Relaxed structures: Ni3AuC

One point defect at a time was put into Ni3AuC: Ni-on-C antisite; Ni-on-Au antisite. The perfect cell has 35 atoms. Its lattice was held, and the atoms relaxed.

A neutral Ni-on-C antisite in Ni3AuC (Pm-3m), 35-atom cell, spin-polarized, relaxed in r2SCAN:
35
Lattice="3.8099 -3.8099 -3.8099 -3.8099 0 -7.6199 0 7.6199 -3.8099" pbc="T T T"
Ni -0.015 1.829 -13.244
Au 0.141 -0.199 -11.517
Au 0.055 3.711 -11.458
Ni -2.162 5.756 -11.358
Au -0.02 -3.612 -11.126
Ni -1.792 -0.025 -9.8
Ni 0.084 1.757 -9.734
C -1.89 1.89 -9.64
Ni -1.792 3.779 -9.571
C 1.905 2.062 -9.546
Ni 1.777 3.9 -9.47
C -1.92 5.754 -9.525
Ni -0.423 -2.044 -9.143
Ni -1.635 1.501 -7.919
Au 0.315 -0.049 -7.725
Au -0.081 3.649 -7.674
Ni -1.828 5.607 -7.651
Ni 1.975 -2.042 -7.587
Ni 2.046 2.065 -7.563
Ni -2.291 2.346 -6.035
Ni -0.028 -1.915 -5.845
C 1.924 -1.848 -5.753
Ni -1.782 -0.015 -5.761
Ni 0.017 1.825 -5.74
C 1.871 1.952 -5.744
C 1.683 5.752 -5.733
Ni 1.942 -0.001 -5.585
Ni 1.557 3.848 -5.636
Ni -0.05 6.234 -5.563
Ni -1.337 4.205 -5.537
Au -0.032 -0.02 -3.905
Ni 1.93 1.885 -3.88
Ni 1.742 -1.977 -3.826
Au 0.003 3.664 -3.563
Ni 0.019 1.635 -1.839

A neutral Ni-on-C antisite in Ni3AuC (Pm-3m), 35-atom cell, spin-polarized, relaxed in PBEsol:
35
Lattice="3.7894 -3.7894 -3.7894 -3.7894 0 -7.5789 0 7.5789 -3.7894" pbc="T T T"
Ni -0.016 1.814 -13.175
Au 0.142 -0.21 -11.472
Au 0.057 3.677 -11.401
Ni -2.153 5.74 -11.302
Au -0.038 -3.595 -11.052
Ni -1.773 -0.027 -9.745
Ni 0.076 1.737 -9.682
C -1.883 1.886 -9.586
C 1.893 2.051 -9.491
Ni -1.767 3.772 -9.526
C -1.91 5.722 -9.469
Ni 1.759 3.883 -9.43
Ni -0.414 -2.034 -9.086
Ni -1.639 1.482 -7.87
Au 0.324 -0.04 -7.688
Ni 1.957 -2.035 -7.552
Au -0.076 3.616 -7.64
Ni -1.808 5.569 -7.602
Ni 2.036 2.045 -7.53
Ni -2.276 2.352 -6.001
Ni -0.025 -1.892 -5.826
C 1.919 -1.83 -5.721
Ni -1.779 -0.008 -5.733
Ni 0.014 1.817 -5.708
C 1.864 1.95 -5.712
C 1.674 5.72 -5.702
Ni 1.92 0.012 -5.557
Ni 1.54 3.831 -5.594
Ni -1.296 4.185 -5.506
Ni -0.051 6.219 -5.531
Au -0.036 -0.023 -3.887
Ni 1.915 1.868 -3.856
Ni 1.726 -1.965 -3.81
Au 0.004 3.63 -3.522
Ni 0.019 1.603 -1.826

A neutral Ni-on-Au antisite in Ni3AuC (Pm-3m), 35-atom cell, spin-polarized, relaxed in r2SCAN:
{"group": "R-3", "cell": {"a": 14.255, "c": 6.599}, "sites": [["Au", "18f", 0.054, 0.8147, 0.6664], ["C", "3b", 0, 0, 0.5], ["C", "18f", 0.0476, 0.8093, 0.1663], ["Ni", "3a", 0, 0, 0], ["Ni", "9e", 0, 0.5, 0], ["Ni", "18f", 0.023, 0.397, 0.3278], ["Ni", "18f", 0.0256, 0.9114, 0.3171], ["Ni", "18f", 0.0659, 0.204, 0.0039]]}

A neutral Ni-on-Au antisite in Ni3AuC (Pm-3m), 35-atom cell, spin-polarized, relaxed in PBEsol:
{"group": "R-3", "cell": {"a": 14.179, "c": 6.564}, "sites": [["Au", "18f", 0.0551, 0.8151, 0.6664], ["C", "3b", 0, 0, 0.5], ["C", "18f", 0.0476, 0.8094, 0.1663], ["Ni", "3a", 0, 0, 0], ["Ni", "9e", 0, 0.5, 0], ["Ni", "18f", 0.0228, 0.3967, 0.3277], ["Ni", "18f", 0.0266, 0.9116, 0.3192], ["Ni", "18f", 0.0653, 0.2033, 0.0044]]}
